Relaxed structures: Ga2B4As3Sb3

One point defect at a time was put into Ga2B4As3Sb3: Ga vacancy (next to 3 As and 1 Sb); Sb vacancy (site 3 of 3). The perfect cell has 36 atoms. Its lattice was held, and the atoms relaxed.

A neutral Ga vacancy (next to 3 As and 1 Sb) in Ga2B4As3Sb3 (P3m1), 36-atom cell, relaxed in r2SCAN (VASP):
{"group": "P31m", "cell": {"a": 6.508, "c": 18.563}, "sites": [["As", "1a", 0, 0, 0.6618], ["As", "2b", "1/3", "2/3", 0.6615], ["As", "3c", 0, 0.3328, 0.8091], ["As", "3c", 0, 0.7197, 0.9938], ["B", "1a", 0, 0, 0.55], ["B", "2b", "1/3", "2/3", 0.5497], ["B", "3c", 0, 0.3313, 0.2207], ["B", "3c", 0, 0.3351, 0.6977], ["B", "3c", 0, 0.6669, 0.385], ["Ga", "2b", "1/3", "2/3", 0.0345], ["Ga", "3c", 0, 0.667, 0.8637], ["Sb", "1a", 0, 0, 0.1779], ["Sb", "2b", "1/3", "2/3", 0.1804], ["Sb", "3c", 0, 0.3323, 0.3442], ["Sb", "3c", 0, 0.6666, 0.5082]]}

A neutral Ga vacancy (next to 3 As and 1 Sb) in Ga2B4As3Sb3 (P3m1), 36-atom cell, relaxed in PBEsol (VASP):
{"group": "P31m", "cell": {"a": 6.48, "c": 18.528}, "sites": [["As", "1a", 0, 0, 0.6616], ["As", "2b", "1/3", "2/3", 0.6613], ["As", "3c", 0, 0.3323, 0.8087], ["As", "3c", 0, 0.7276, 0.9952], ["B", "1a", 0, 0, 0.5495], ["B", "2b", "1/3", "2/3", 0.5492], ["B", "3c", 0, 0.3307, 0.2206], ["B", "3c", 0, 0.3353, 0.6969], ["B", "3c", 0, 0.6667, 0.3847], ["Ga", "2b", "1/3", "2/3", 0.035], ["Ga", "3c", 0, 0.6667, 0.8649], ["Sb", "1a", 0, 0, 0.1766], ["Sb", "2b", "1/3", "2/3", 0.1809], ["Sb", "3c", 0, 0.3322, 0.344], ["Sb", "3c", 0, 0.6666, 0.5078]]}

A neutral Sb vacancy (site 3 of 3) in Ga2B4As3Sb3 (P3m1), 36-atom cell, spin-polarized, relaxed in r2SCAN (VASP):
{"group": "P31m", "cell": {"a": 6.508, "c": 18.563}, "sites": [["As", "1a", 0, 0, 0.6573], ["As", "2b", "1/3", "2/3", 0.6569], ["As", "3c", 0, 0.3332, 0.8044], ["As", "3c", 0, 0.7186, 0.9889], ["B", "1a", 0, 0, 0.5457], ["B", "2b", "1/3", "2/3", 0.5454], ["B", "3c", 0, 0.3256, 0.2148], ["B", "3c", 0, 0.335, 0.6932], ["B", "3c", 0, 0.6677, 0.3809], ["Ga", "1a", 0, 0, 0.1973], ["Ga", "2b", "1/3", "2/3", 0.0301], ["Ga", "3c", 0, 0.6674, 0.8595], ["Sb", "2b", "1/3", "2/3", 0.175], ["Sb", "3c", 0, 0.3336, 0.3385], ["Sb", "3c", 0, 0.6666, 0.5036]]}

A neutral Sb vacancy (site 3 of 3) in Ga2B4As3Sb3 (P3m1), 36-atom cell, spin-polarized, relaxed in PBEsol (VASP):
{"group": "P31m", "cell": {"a": 6.48, "c": 18.528}, "sites": [["As", "1a", 0, 0, 0.657], ["As", "2b", "1/3", "2/3", 0.6565], ["As", "3c", 0, 0.3328, 0.8038], ["As", "3c", 0, 0.726, 0.9898], ["B", "1a", 0, 0, 0.5451], ["B", "2b", "1/3", "2/3", 0.5449], ["B", "3c", 0, 0.3256, 0.2149], ["B", "3c", 0, 0.3351, 0.6924], ["B", "3c", 0, 0.6676, 0.3806], ["Ga", "1a", 0, 0, 0.198], ["Ga", "2b", "1/3", "2/3", 0.0307], ["Ga", "3c", 0, 0.6669, 0.8605], ["Sb", "2b", "1/3", "2/3", 0.1757], ["Sb", "3c", 0, 0.3335, 0.3384], ["Sb", "3c", 0, 0.6666, 0.5032]]}
